Relaxed structures: Pb2TeO5

In Pb2TeO5, every Pb atom was replaced by Ca, Sr, Sn or Ba. Each began in the structure of Pb2TeO5, and the atoms and the lattice relaxed within its symmetry.

Ca2TeO5 (C2/c), held on the lattice of Pb2TeO5, relaxed in PBEsol (VASP):
{"group": "C2/c", "cell": {"a": 13.008, "b": 5.757, "c": 7.557, "beta": 123.78}, "sites": [["Ca", "8f", 0.1467, 0.4742, 0.5015], ["O", "4e", 0, 0.1503, 0.75], ["O", "8f", 0.0551, 0.3022, 0.1343], ["O", "8f", 0.1705, 0.101, 0.6342], ["Te", "4a", 0, 0, 0]]}
